Relaxed structures: Ti3V2N5

A uniaxial stress strained Ti3V2N5 along [100]. Positive strain is tensile. Indices refer to the conventional cell of the ordered crystal (Immm). On the cubic axes of the simpler crystal in which Ti and V aren't told apart, [100] is of the type <110>. The atoms and the rest of the lattice relaxed, so that the only stress is the imposed one.

Ti3V2N5 (Immm), unstable to distortion according to a learned potential, relaxed in PBEsol (VASP):
{"group": "Immm", "cell": {"a": 2.936, "b": 4.156, "c": 14.697}, "sites": [["N", "2d", 0, 0.5, 0], ["N", "4j", 0, 0.5, 0.1993], ["N", "4j", 0, 0.5, 0.4004], ["Ti", "2a", 0, 0, 0], ["Ti", "4i", 0, 0, 0.1986], ["V", "4i", 0, 0, 0.3991]]}

Ti3V2N5 (Immm), -0.5% uniaxial strain along [100], relaxed in r2SCAN (VASP):
{"group": "Immm", "cell": {"a": 2.943, "b": 4.192, "c": 14.846}, "sites": [["N", "2d", 0, 0.5, 0], ["N", "4j", 0, 0.5, 0.1999], ["N", "4j", 0, 0.5, 0.4006], ["Ti", "2a", 0, 0, 0], ["Ti", "4i", 0, 0, 0.198], ["V", "4i", 0, 0, 0.3991]]}

Ti3V2N5 (Immm), -0.5% uniaxial strain along [100], relaxed in PBEsol (VASP):
{"group": "Immm", "cell": {"a": 2.921, "b": 4.158, "c": 14.728}, "sites": [["N", "2d", 0, 0.5, 0], ["N", "4j", 0, 0.5, 0.1993], ["N", "4j", 0, 0.5, 0.4004], ["Ti", "2a", 0, 0, 0], ["Ti", "4i", 0, 0, 0.1985], ["V", "4i", 0, 0, 0.399]]}

Ti3V2N5 (Immm), -1% uniaxial strain along [100], relaxed in r2SCAN (VASP):
{"group": "Immm", "cell": {"a": 2.928, "b": 4.195, "c": 14.875}, "sites": [["N", "2d", 0, 0.5, 0], ["N", "4j", 0, 0.5, 0.1999], ["N", "4j", 0, 0.5, 0.4006], ["Ti", "2a", 0, 0, 0], ["Ti", "4i", 0, 0, 0.198], ["V", "4i", 0, 0, 0.399]]}

Ti3V2N5 (Immm), -1% uniaxial strain along [100], relaxed in PBEsol (VASP):
{"group": "Immm", "cell": {"a": 2.906, "b": 4.161, "c": 14.76}, "sites": [["N", "2d", 0, 0.5, 0], ["N", "4j", 0, 0.5, 0.1993], ["N", "4j", 0, 0.5, 0.4004], ["Ti", "2a", 0, 0, 0], ["Ti", "4i", 0, 0, 0.1985], ["V", "4i", 0, 0, 0.3989]]}

Ti3V2N5 (Immm), -1.5% uniaxial strain along [100], relaxed in r2SCAN (VASP):
{"group": "Immm", "cell": {"a": 2.913, "b": 4.198, "c": 14.905}, "sites": [["N", "2d", 0, 0.5, 0], ["N", "4j", 0, 0.5, 0.1999], ["N", "4j", 0, 0.5, 0.4005], ["Ti", "2a", 0, 0, 0], ["Ti", "4i", 0, 0, 0.198], ["V", "4i", 0, 0, 0.3989]]}

Ti3V2N5 (Immm), -1.5% uniaxial strain along [100], relaxed in PBEsol (VASP):
{"group": "Immm", "cell": {"a": 2.891, "b": 4.163, "c": 14.794}, "sites": [["N", "2d", 0, 0.5, 0], ["N", "4j", 0, 0.5, 0.1994], ["N", "4j", 0, 0.5, 0.4004], ["Ti", "2a", 0, 0, 0], ["Ti", "4i", 0, 0, 0.1985], ["V", "4i", 0, 0, 0.3988]]}

Ti3V2N5 (Immm), -1.5% uniaxial strain along [100], other dimensions held, relaxed in r2SCAN (VASP):
{"group": "Immm", "cell": {"a": 2.913, "b": 4.188, "c": 14.817}, "sites": [["N", "2d", 0, 0.5, 0], ["N", "4j", 0, 0.5, 0.1998], ["N", "4j", 0, 0.5, 0.4005], ["Ti", "2a", 0, 0, 0], ["Ti", "4i", 0, 0, 0.1982], ["V", "4i", 0, 0, 0.3991]]}

Ti3V2N5 (Immm), -1.5% uniaxial strain along [100], other dimensions held, relaxed in PBEsol (VASP):
{"group": "Immm", "cell": {"a": 2.891, "b": 4.156, "c": 14.697}, "sites": [["N", "2d", 0, 0.5, 0], ["N", "4j", 0, 0.5, 0.1992], ["N", "4j", 0, 0.5, 0.4004], ["Ti", "2a", 0, 0, 0], ["Ti", "4i", 0, 0, 0.1987], ["V", "4i", 0, 0, 0.3991]]}
